Relaxed structures: InAlPAs

In InAlPAs, every In atom was replaced by Sb or Tl. Each began in the structure of InAlPAs, and the atoms and the lattice relaxed within its symmetry.

SbAlPAs (R3m), unstable to distortion according to a learned potential, relaxed in LDA (GPAW):
{"group": "R3m", "cell": {"a": 3.863, "c": 24.032}, "sites": [["Al", "3a", 0, 0, 0.3751], ["As", "3a", 0, 0, 0.4814], ["P", "3a", 0, 0, 0.0181], ["Sb", "3a", 0, 0, 0.8755]]}

TlAlPAs (R3m), held on the lattice of InAlPAs, relaxed in LDA (GPAW):
{"group": "R3m", "cell": {"a": 4.04, "c": 19.882}, "sites": [["Al", "3a", 0, 0, 0.3716], ["As", "3a", 0, 0, 0.4923], ["P", "3a", 0, 0, 0.0069], ["Tl", "3a", 0, 0, 0.8792]]}
